Relaxed structures: TiTaMnNi

Biaxial strain was applied to TiTaMnNi in the (001) plane. Positive strain is tensile. The atoms and the rest of the lattice relaxed, so that the only stress is the imposed one.

TiTaMnNi (F-43m), relaxed in rev-vdW-DF2 (VASP):
{"group": "F-43m", "cell": {"a": 6.025}, "sites": [["Mn", "4c", 0.25, 0.25, 0.25], ["Ni", "4d", 0.25, 0.25, 0.75], ["Ta", "4b", 0, 0, 0.5], ["Ti", "4a", 0, 0, 0]]}

TiTaMnNi (F-43m), relaxed in OFR2 (VASP):
{"group": "F-43m", "cell": {"a": 6.005}, "sites": [["Mn", "4c", 0.25, 0.25, 0.25], ["Ni", "4d", 0.25, 0.25, 0.75], ["Ta", "4b", 0, 0, 0.5], ["Ti", "4a", 0, 0, 0]]}

TiTaMnNi (F-43m), relaxed in r2SCAN+SOC (our DFT code):
{"group": "F-43m", "cell": {"a": 6.025}, "sites": [["Mn", "4c", 0.25, 0.25, 0.25], ["Ni", "4d", 0.25, 0.25, 0.75], ["Ta", "4b", 0, 0, 0.5], ["Ti", "4a", 0, 0, 0]]}

TiTaMnNi (F-43m), relaxed in HSE06 (our DFT code):
{"group": "F-43m", "cell": {"a": 6.022}, "sites": [["Mn", "4d", 0.25, 0.25, 0.75], ["Ni", "4c", 0.25, 0.25, 0.25], ["Ta", "4b", 0, 0, 0.5], ["Ti", "4a", 0, 0, 0]]}

TiTaMnNi (F-43m), -1% biaxial strain in the (001) plane, relaxed in r2SCAN (our DFT code):
{"group": "I-4m2", "cell": {"a": 4.219, "c": 6.102}, "sites": [["Mn", "2d", 0, 0.5, 0.75], ["Ni", "2c", 0, 0.5, 0.25], ["Ta", "2b", 0, 0, 0.5], ["Ti", "2a", 0, 0, 0]]}

TiTaMnNi (F-43m), -1% biaxial strain in the (001) plane, relaxed in PBEsol (our DFT code):
{"group": "I-4m2", "cell": {"a": 4.194, "c": 6.076}, "sites": [["Mn", "2d", 0, 0.5, 0.75], ["Ni", "2c", 0, 0.5, 0.25], ["Ta", "2b", 0, 0, 0.5], ["Ti", "2a", 0, 0, 0]]}

TiTaMnNi (F-43m), -1% biaxial strain in the (001) plane, relaxed in r2SCAN+SOC (our DFT code):
{"group": "I-4m2", "cell": {"a": 4.218, "c": 6.101}, "sites": [["Mn", "2d", 0, 0.5, 0.75], ["Ni", "2c", 0, 0.5, 0.25], ["Ta", "2b", 0, 0, 0.5], ["Ti", "2a", 0, 0, 0]]}

TiTaMnNi (F-43m), -1% biaxial strain in the (001) plane, relaxed in HSE06 (our DFT code):
{"group": "I-4m2", "cell": {"a": 4.215, "c": 6.112}, "sites": [["Mn", "2d", 0, 0.5, 0.75], ["Ni", "2c", 0, 0.5, 0.25], ["Ta", "2b", 0, 0, 0.5], ["Ti", "2a", 0, 0, 0]]}

TiTaMnNi (F-43m), -0.5% biaxial strain in the (001) plane, relaxed in r2SCAN (our DFT code):
{"group": "I-4m2", "cell": {"a": 4.24, "c": 6.063}, "sites": [["Mn", "2d", 0, 0.5, 0.75], ["Ni", "2c", 0, 0.5, 0.25], ["Ta", "2b", 0, 0, 0.5], ["Ti", "2a", 0, 0, 0]]}

TiTaMnNi (F-43m), -0.5% biaxial strain in the (001) plane, relaxed in PBEsol (our DFT code):
{"group": "I-4m2", "cell": {"a": 4.215, "c": 6.033}, "sites": [["Mn", "2d", 0, 0.5, 0.75], ["Ni", "2c", 0, 0.5, 0.25], ["Ta", "2b", 0, 0, 0.5], ["Ti", "2a", 0, 0, 0]]}

TiTaMnNi (F-43m), -0.5% biaxial strain in the (001) plane, relaxed in r2SCAN+SOC (our DFT code):
{"group": "I-4m2", "cell": {"a": 4.239, "c": 6.062}, "sites": [["Mn", "2d", 0, 0.5, 0.75], ["Ni", "2c", 0, 0.5, 0.25], ["Ta", "2b", 0, 0, 0.5], ["Ti", "2a", 0, 0, 0]]}

TiTaMnNi (F-43m), -0.5% biaxial strain in the (001) plane, relaxed in HSE06 (our DFT code):
{"group": "I-4m2", "cell": {"a": 4.237, "c": 6.067}, "sites": [["Mn", "2d", 0, 0.5, 0.75], ["Ni", "2c", 0, 0.5, 0.25], ["Ta", "2b", 0, 0, 0.5], ["Ti", "2a", 0, 0, 0]]}

TiTaMnNi (F-43m), +0.5% biaxial strain in the (001) plane, relaxed in r2SCAN (our DFT code):
{"group": "I-4m2", "cell": {"a": 4.283, "c": 5.992}, "sites": [["Mn", "2d", 0, 0.5, 0.75], ["Ni", "2c", 0, 0.5, 0.25], ["Ta", "2b", 0, 0, 0.5], ["Ti", "2a", 0, 0, 0]]}

TiTaMnNi (F-43m), +0.5% biaxial strain in the (001) plane, relaxed in PBEsol (our DFT code):
{"group": "I-4m2", "cell": {"a": 4.258, "c": 5.952}, "sites": [["Mn", "2d", 0, 0.5, 0.75], ["Ni", "2c", 0, 0.5, 0.25], ["Ta", "2b", 0, 0, 0.5], ["Ti", "2a", 0, 0, 0]]}

TiTaMnNi (F-43m), +0.5% biaxial strain in the (001) plane, relaxed in r2SCAN+SOC (our DFT code):
{"group": "I-4m2", "cell": {"a": 4.282, "c": 5.99}, "sites": [["Mn", "2c", 0, 0.5, 0.25], ["Ni", "2d", 0, 0.5, 0.75], ["Ta", "2b", 0, 0, 0.5], ["Ti", "2a", 0, 0, 0]]}

TiTaMnNi (F-43m), +0.5% biaxial strain in the (001) plane, relaxed in HSE06 (our DFT code):
{"group": "I-4m2", "cell": {"a": 4.279, "c": 5.98}, "sites": [["Mn", "2d", 0, 0.5, 0.75], ["Ni", "2c", 0, 0.5, 0.25], ["Ta", "2b", 0, 0, 0.5], ["Ti", "2a", 0, 0, 0]]}

TiTaMnNi (F-43m), +1% biaxial strain in the (001) plane, relaxed in r2SCAN (our DFT code):
{"group": "I-4m2", "cell": {"a": 4.304, "c": 5.959}, "sites": [["Mn", "2d", 0, 0.5, 0.75], ["Ni", "2c", 0, 0.5, 0.25], ["Ta", "2b", 0, 0, 0.5], ["Ti", "2a", 0, 0, 0]]}

TiTaMnNi (F-43m), +1% biaxial strain in the (001) plane, relaxed in PBEsol (our DFT code):
{"group": "I-4m2", "cell": {"a": 4.279, "c": 5.916}, "sites": [["Mn", "2c", 0, 0.5, 0.25], ["Ni", "2d", 0, 0.5, 0.75], ["Ta", "2b", 0, 0, 0.5], ["Ti", "2a", 0, 0, 0]]}

TiTaMnNi (F-43m), +1% biaxial strain in the (001) plane, relaxed in rev-vdW-DF2 (VASP):
{"group": "I-4m2", "cell": {"a": 4.303, "c": 5.949}, "sites": [["Mn", "2d", 0, 0.5, 0.75], ["Ni", "2c", 0, 0.5, 0.25], ["Ta", "2b", 0, 0, 0.5], ["Ti", "2a", 0, 0, 0]]}

TiTaMnNi (F-43m), +1% biaxial strain in the (001) plane, relaxed in OFR2 (VASP):
{"group": "I-4m2", "cell": {"a": 4.288, "c": 5.933}, "sites": [["Mn", "2d", 0, 0.5, 0.75], ["Ni", "2c", 0, 0.5, 0.25], ["Ta", "2b", 0, 0, 0.5], ["Ti", "2a", 0, 0, 0]]}

TiTaMnNi (F-43m), +1% biaxial strain in the (001) plane, relaxed in r2SCAN+SOC (our DFT code):
{"group": "I-4m2", "cell": {"a": 4.303, "c": 5.957}, "sites": [["Mn", "2d", 0, 0.5, 0.75], ["Ni", "2c", 0, 0.5, 0.25], ["Ta", "2b", 0, 0, 0.5], ["Ti", "2a", 0, 0, 0]]}

TiTaMnNi (F-43m), +1% biaxial strain in the (001) plane, relaxed in HSE06 (our DFT code):
{"group": "I-4m2", "cell": {"a": 4.301, "c": 5.945}, "sites": [["Mn", "2c", 0, 0.5, 0.25], ["Ni", "2d", 0, 0.5, 0.75], ["Ta", "2b", 0, 0, 0.5], ["Ti", "2a", 0, 0, 0]]}

TiTaMnNi (F-43m), +1% biaxial strain in the (001) plane, other dimensions held, relaxed in r2SCAN (our DFT code):
{"group": "I-4m2", "cell": {"a": 4.304, "c": 6.027}, "sites": [["Mn", "2d", 0, 0.5, 0.75], ["Ni", "2c", 0, 0.5, 0.25], ["Ta", "2b", 0, 0, 0.5], ["Ti", "2a", 0, 0, 0]]}

TiTaMnNi (F-43m), +1% biaxial strain in the (001) plane, other dimensions held, relaxed in PBEsol (our DFT code):
{"group": "I-4m2", "cell": {"a": 4.279, "c": 5.991}, "sites": [["Mn", "2c", 0, 0.5, 0.25], ["Ni", "2d", 0, 0.5, 0.75], ["Ta", "2b", 0, 0, 0.5], ["Ti", "2a", 0, 0, 0]]}

TiTaMnNi (F-43m), +1% biaxial strain in the (001) plane, other dimensions held, relaxed in r2SCAN+SOC (our DFT code):
{"group": "I-4m2", "cell": {"a": 4.303, "c": 6.025}, "sites": [["Mn", "2d", 0, 0.5, 0.75], ["Ni", "2c", 0, 0.5, 0.25], ["Ta", "2b", 0, 0, 0.5], ["Ti", "2a", 0, 0, 0]]}

TiTaMnNi (F-43m), +1% biaxial strain in the (001) plane, other dimensions held, relaxed in HSE06 (our DFT code):
{"group": "I-4m2", "cell": {"a": 4.301, "c": 6.022}, "sites": [["Mn", "2c", 0, 0.5, 0.25], ["Ni", "2d", 0, 0.5, 0.75], ["Ta", "2b", 0, 0, 0.5], ["Ti", "2a", 0, 0, 0]]}
